Crystal record: FeNiSi2 (Pmn21)

The starting structure is that of NiSi (Pnma), with 1/2 of the Ni replaced by Fe in one ordered arrangement.

VASP relaxed the cell in PBEsol, with PBE PAW potentials (Si, Fe, Ni), a 450 eV cutoff, Gaussian smearing of 0.1 eV. A copy was also relaxed with the machine-learned potential MACE-MPA-0.

Computing times, on virtual CPUs of a shared server
Method | k-points | One run
PBEsol (VASP) | 12×7×6 | 2.5 min on 2 CPUs
MACE-MPA-0 | n/a | under 1 s on 1 CPU
One run is the wall time to compute the 8-atom cell from scratch, at fixed geometry with those k-points, plus any analysis of its bands, orbitals and charges, which differs between methods.

The density of states is a broadened average over interpolated bands, and can be 20% or more from the value at the Fermi level itself. The orbitals' densities at the program's own Fermi level add up to more than the PBEsol density of states. Two such values in three are over 10% too low, and some by half. The properties listed below are for a state with no moment on Fe or Ni.

data_FeNiSi2
_symmetry_space_group_name_H-M 'Pmn21'
_symmetry_Int_Tables_number 31
_cell_length_a 2.918
_cell_length_b 5.286
_cell_length_c 5.959
_cell_angle_alpha 90
_cell_angle_beta 90
_cell_angle_gamma 90
loop_
_atom_site_label
_atom_site_fract_x
_atom_site_fract_y
_atom_site_fract_z
Si1 0 0.9402 0.4412
Si2 0 0.4371 0.0605
Fe1 0 0.7542 0.8023
Ni1 0 0.2543 0.696

At 0 K, PBEsol finds no imaginary vibration at the zone centre.

Property | Method and value
Formation energy (eV/atom) | PBEsol gives −0.584, MACE-MPA-0 gives −0.492
Volume per atom (Å³) | PBEsol gives 11.49, MACE-MPA-0 gives 11.80
Bulk modulus (GPa) | PBEsol gives 206, MACE-MPA-0 gives 172
Density of states at E_F (states/eV per atom) | PBEsol gives 0.16
Shear modulus (GPa) | PBEsol gives 122, MACE-MPA-0 gives 104
Debye temperature from elasticity (K) | PBEsol gives 652, MACE-MPA-0 gives 603
Highest phonon at Γ (cm⁻¹) | PBEsol gives 497, MACE-MPA-0 gives 357

It has no band gap in PBEsol, and the states at the Fermi level are mainly Fe d and Ni d.